Relaxed structures: Sc2GeO4

Hydrostatic pressure was applied to Sc2GeO4. The atoms and the lattice relaxed at each pressure.

Sc2GeO4 (R-3m), unstable to distortion according to a learned potential, relaxed in r2SCAN (VASP):
{"group": "R-3m", "cell": {"a": 3.242, "c": 30.453}, "sites": [["Ge", "3a", 0, 0, 0], ["O", "6c", 0, 0, 0.1177], ["O", "6c", 0, 0, 0.2855], ["Sc", "6c", 0, 0, 0.4271]]}

Sc2GeO4 (R-3m), unstable to distortion according to a learned potential, relaxed in PBEsol (VASP):
{"group": "R-3m", "cell": {"a": 3.221, "c": 30.902}, "sites": [["Ge", "3a", 0, 0, 0], ["O", "6c", 0, 0, 0.1156], ["O", "6c", 0, 0, 0.2863], ["Sc", "6c", 0, 0, 0.4253]]}

Sc2GeO4 (R-3m), at 1.5 GPa, relaxed in r2SCAN (VASP):
{"group": "R-3m", "cell": {"a": 3.232, "c": 29.597}, "sites": [["Ge", "3a", 0, 0, 0], ["O", "6c", 0, 0, 0.1208], ["O", "6c", 0, 0, 0.2843], ["Sc", "6c", 0, 0, 0.4295]]}

Sc2GeO4 (R-3m), at 1.5 GPa, relaxed in PBEsol (VASP):
{"group": "R-3m", "cell": {"a": 3.211, "c": 29.595}, "sites": [["Ge", "3a", 0, 0, 0], ["O", "6c", 0, 0, 0.1205], ["O", "6c", 0, 0, 0.2844], ["Sc", "6c", 0, 0, 0.4291]]}

Sc2GeO4 (R-3m), at 3 GPa, relaxed in r2SCAN (VASP):
{"group": "R-3m", "cell": {"a": 3.223, "c": 29.147}, "sites": [["Ge", "3a", 0, 0, 0], ["O", "6c", 0, 0, 0.1224], ["O", "6c", 0, 0, 0.2837], ["Sc", "6c", 0, 0, 0.4306]]}

Sc2GeO4 (R-3m), at 3 GPa, relaxed in PBEsol (VASP):
{"group": "R-3m", "cell": {"a": 3.202, "c": 29.075}, "sites": [["Ge", "3a", 0, 0, 0], ["O", "6c", 0, 0, 0.1224], ["O", "6c", 0, 0, 0.2837], ["Sc", "6c", 0, 0, 0.4304]]}

Sc2GeO4 (R-3m), at 4.5 GPa, relaxed in r2SCAN (VASP):
{"group": "R-3m", "cell": {"a": 3.214, "c": 28.824}, "sites": [["Ge", "3a", 0, 0, 0], ["O", "6c", 0, 0, 0.1235], ["O", "6c", 0, 0, 0.2833], ["Sc", "6c", 0, 0, 0.4314]]}

Sc2GeO4 (R-3m), at 4.5 GPa, relaxed in PBEsol (VASP):
{"group": "R-3m", "cell": {"a": 3.193, "c": 28.71}, "sites": [["Ge", "3a", 0, 0, 0], ["O", "6c", 0, 0, 0.1237], ["O", "6c", 0, 0, 0.2832], ["Sc", "6c", 0, 0, 0.4313]]}

Sc2GeO4 (R-3m), at 6 GPa, relaxed in r2SCAN (VASP):
{"group": "R-3m", "cell": {"a": 3.206, "c": 28.55}, "sites": [["Ge", "3a", 0, 0, 0], ["O", "6c", 0, 0, 0.1244], ["O", "6c", 0, 0, 0.283], ["Sc", "6c", 0, 0, 0.432]]}

Sc2GeO4 (R-3m), at 6 GPa, relaxed in PBEsol (VASP):
{"group": "R-3m", "cell": {"a": 3.185, "c": 28.435}, "sites": [["Ge", "3a", 0, 0, 0], ["O", "6c", 0, 0, 0.1246], ["O", "6c", 0, 0, 0.2829], ["Sc", "6c", 0, 0, 0.432]]}
